Relaxed structures: Y2Zn2Pb

In Y2Zn2Pb, a fraction x of the Pb atoms was replaced by Al. Every composition used one cell of 10 atoms with 2 of these sites, and the atoms and the lattice relaxed.

Y4Zn4AlPb (P4/m), relaxed in PBEsol:
{"group": "P4/m", "cell": {"a": 7.018, "c": 4.407}, "sites": [["Al", "1b", 0, 0, 0.5], ["Pb", "1d", 0.5, 0.5, 0.5], ["Y", "4j", 0.1711, 0.6757, 0], ["Zn", "4k", 0.113, 0.3646, 0.5]]}

Y2Zn2Al (P4/mbm), relaxed in PBEsol:
{"group": "P4/mbm", "cell": {"a": 6.926, "c": 4.364}, "sites": [["Al", "2b", 0, 0, 0.5], ["Y", "4g", 0.1742, 0.6742, 0], ["Zn", "4h", 0.1276, 0.3724, 0.5]]}
